Computed properties of Ba2Cu2NiO2Se2 (I4/mmm)

This crystal was modelled from Ba2Cu2CoO2S2 (I4/mmm) by replacing S by Se, then replacing Co by Ni.

Structure relaxed by PBEsol in our DFT code. Also run on that structure: the hybrid HSE06 (our DFT code).

Computing times, on virtual CPUs of a shared AMD EPYC server
Method | k-points | One run
PBEsol (our DFT code) | 8×8×8 | 2 min on 1 CPU
MS1 (VASP) | 8×8×8 | not given
r2SCAN (VASP) | 8×8×8 | not given
HSE06 (our DFT code) | 8×8×8 | 93 s on 16 CPUs
PBEsol+DMFT (w2dynamics) | 10×10×10 | not given
One run is the wall time to compute the 9-atom cell from scratch, at fixed geometry with those k-points, plus any analysis of its bands, orbitals and charges, which differs between methods. DMFT's k-points and times are for primitive cells, which can have fewer atoms, and one run covers its bands and all the iterations of its loop.

HSE06 tends to make a metal's bands too wide and its moments too large, so a GGA is often nearer to measurement. Bulk Ba2Cu2NiO2Se2 was computed with parallel spins. At its relaxed geometry under PBEsol, one antiparallel start ends within 15 meV per magnetic atom, so the true order is left open. A review of the runs doubts the spin moment per atom, band gap and formation energy from HSE06 (our DFT code), as the run may have ended in a false, metastable or unconverged electronic or spin state.

Method | Formation energy (eV/atom) | Spin moment per atom (μB) | Volume per atom (Å³)
PBEsol | −1.312 | 0.06 | 17.56
HSE06 | n/a | 0.02 | n/a

It has no band gap in PBEsol. It has none in HSE06 either. The machine-learned potential SevenNet-l3i5 disagrees on the volume per atom, giving 18.95 Å³. The hybrid HSE06 in the program VASP has no result, as it failed a test of convergence. Dynamical mean-field theory (PBEsol+DMFT in w2dynamics; U = 8.9 eV and J = 0.93 eV on Ni d; a static U of 8 eV on O p and 3 eV on Se p) describes the paramagnet at 600 K. Such results depend on U and J, and some true Mott insulators stay metals. The paramagnet is a bad metal, in which d electrons of Ni scatter too strongly to form quasiparticles, so it has no mass enhancement. It has unscreened d moments of up to 1.3 μB.

The measured lattice constant a is 4.11286 Å (Dong et al., 2026), while PBEsol gives 3.941 Å. The measured lattice constant c is 19.4448 Å (Dong et al., 2026), while PBEsol gives 20.358 Å.

At 0 K, PBEsol finds no imaginary vibration at the zone centre.

The crystal is tetragonal (I4/mmm). Its primitive cell in JSON:
{"lattice_angstrom": [[-3.9407, 0.0, 0.0], [0.0, -3.9407, 0.0], [-1.9703, -1.9703, 10.179]], "species": ["O", "O", "Se", "Se", "Ni", "Cu", "Cu", "Ba", "Ba"], "fractional": [[0.0, 0.5, 0.0], [0.5, 0.0, 0.0], [0.8218, 0.8218, 0.3564], [0.1782, 0.1782, 0.6436], [0.0, 0.0, 0.0], [0.75, 0.25, 0.5], [0.25, 0.75, 0.5], [0.5888, 0.5888, 0.8224], [0.4112, 0.4112, 0.1776]]}